Relaxed structures: In2Ga2AlSb5

In In2Ga2AlSb5, one Ga atom in 6 was replaced by Si or Zn. All runs used one cell of 30 atoms, in which the atoms and the lattice relaxed.

Si substituting for Ga in In2Ga2AlSb5 (I-4m2), 1 in 6, relaxed in r2SCAN:
30
Lattice="4.4654 4.4834 0 8.9307 -4.4833 0 -2.2327 -2.2417 -15.7636" pbc="T T T"
Al 4.471 -4.485 -15.761
Al 8.925 -4.481 -15.761
Sb 2.23 -0.009 -14.268
Sb 6.701 0.01 -14.268
Sb 6.698 -4.483 -14.249
In 6.704 -2.224 -12.562
In 2.226 2.224 -12.562
In 2.233 -2.242 -12.547
Sb 8.931 -2.242 -10.859
Sb -0.006 -2.26 -10.822
Sb 4.471 -2.223 -10.822
Ga 8.929 -4.471 -9.379
Si 4.465 0 -9.384
Ga 8.933 -0.012 -9.379
Sb 6.698 -4.483 -7.882
Sb 2.259 0.009 -7.9
Sb 6.671 -0.009 -7.9
Ga 6.674 -2.258 -6.393
Ga 2.233 -2.242 -6.404
Ga 2.256 2.258 -6.393
Sb 4.455 -2.251 -4.905
Sb 8.931 -2.242 -4.934
Sb 4.476 2.251 -4.905
In 8.929 -4.47 -3.209
In 4.465 0 -3.207
In 8.933 -0.014 -3.209
Sb 2.229 0.005 -1.49
Sb 6.701 -0.005 -1.49
Sb 11.163 0 -1.489
Al 6.698 2.242 -0.005

Si substituting for Ga in In2Ga2AlSb5 (I-4m2), 1 in 6, relaxed in PBEsol:
30
Lattice="4.4459 4.465 0 8.8914 -4.4646 0 -2.223 -2.2325 -15.6796" pbc="T T T"
Al 4.453 -4.467 -15.677
Al 8.884 -4.462 -15.677
Sb 6.669 -4.465 -14.168
Sb 2.22 -0.011 -14.19
Sb 6.672 0.011 -14.19
In 2.223 -2.232 -12.479
In 6.674 -2.213 -12.495
In 2.217 2.213 -12.495
Sb -0.006 -2.252 -10.765
Sb 4.452 -2.212 -10.765
Sb 8.891 -2.232 -10.801
Ga 8.891 -4.453 -9.328
Si 4.446 0 -9.333
Ga 8.892 -0.011 -9.328
Sb 2.251 0.009 -7.856
Sb 6.641 -0.009 -7.856
Sb 6.669 -4.465 -7.84
Ga 2.223 -2.232 -6.371
Ga 6.643 -2.249 -6.358
Ga 2.248 2.249 -6.358
Sb 4.434 -2.243 -4.877
Sb 8.891 -2.232 -4.911
Sb 4.458 2.243 -4.877
In 8.889 -4.449 -3.193
In 4.446 0 -3.191
In 8.894 -0.015 -3.193
Sb 2.219 0.006 -1.486
Sb 6.673 -0.005 -1.486
Sb 11.114 0 -1.484
Al 6.669 2.233 -0.007

Zn substituting for Ga in In2Ga2AlSb5 (I-4m2), 1 in 6, relaxed in r2SCAN:
30
Lattice="4.4672 4.4656 0 8.8915 -4.4226 0 -2.2336 -2.2328 -15.7887" pbc="T T T"
Al 4.432 -4.437 -15.782
Al 0.006 0 -15.782
Al 4.453 0.014 -15.778
Sb 6.665 -4.43 -14.295
Sb 2.23 0.009 -14.277
Sb 6.675 0.019 -14.277
In 6.647 -2.216 -12.558
In 2.258 2.245 -12.558
In 2.219 -2.218 -12.548
Sb 8.899 -2.197 -10.865
Sb -0.001 -2.243 -10.839
Sb 4.44 -2.194 -10.839
Ga 0.009 -0.008 -9.392
Zn 4.453 0.014 -9.386
Ga 8.897 0.037 -9.392
Sb 6.665 -4.43 -7.901
Sb 2.244 0 -7.925
Sb 6.662 0.029 -7.925
Ga 2.219 -2.218 -6.43
Ga 6.683 -2.182 -6.423
Ga 2.223 2.211 -6.423
Sb 4.449 -2.205 -4.933
Sb 8.899 -2.197 -4.918
Sb 4.457 2.234 -4.933
In 0.002 -0.008 -3.215
In 4.453 0.014 -3.215
In 8.904 0.036 -3.215
Sb 2.228 0.005 -1.497
Sb 6.678 0.024 -1.497
Sb 11.132 0.036 -1.5

Zn substituting for Ga in In2Ga2AlSb5 (I-4m2), 1 in 6, relaxed in PBEsol:
30
Lattice="4.4491 4.4475 0 8.852 -4.4012 0 -2.2246 -2.2237 -15.7013" pbc="T T T"
Al 4.411 -4.417 -15.694
Al 0.007 0 -15.694
Al 4.434 0.015 -15.689
Sb 6.635 -4.409 -14.212
Sb 2.221 0.01 -14.191
Sb 6.647 0.021 -14.191
In 2.209 -2.208 -12.476
In 6.616 -2.206 -12.486
In 2.251 2.237 -12.486
Sb -0.001 -2.241 -10.773
Sb 4.419 -2.176 -10.773
Sb 8.86 -2.185 -10.807
Ga 0.01 -0.009 -9.341
Zn 4.434 0.015 -9.333
Ga 8.858 0.04 -9.341
Sb 6.635 -4.409 -7.858
Sb 2.24 0 -7.886
Sb 6.627 0.031 -7.886
Ga 2.209 -2.208 -6.396
Ga 6.654 -2.17 -6.388
Ga 2.214 2.201 -6.388
Sb 4.429 -2.195 -4.907
Sb 8.86 -2.185 -4.891
Sb 4.439 2.226 -4.907
In 0.002 -0.008 -3.199
In 4.434 0.015 -3.199
In 8.865 0.039 -3.199
Sb 2.219 0.005 -1.492
Sb 6.648 0.025 -1.492
Sb 11.084 0.039 -1.496
